Relaxed structures: In2PAs

The crystal structure of In2PAs was changed from P3m1 to R3m or P-4m2. The composition was held, and the atoms and the lattice relaxed within each structure's symmetry.

In2PAs (P-4m2), relaxed in r2SCAN (VASP):
{"group": "P-4m2", "cell": {"a": 4.247, "c": 6.005}, "sites": [["As", "1b", 0.5, 0.5, 0], ["In", "2g", 0, 0.5, 0.2579], ["P", "1d", 0, 0, 0.5]]}
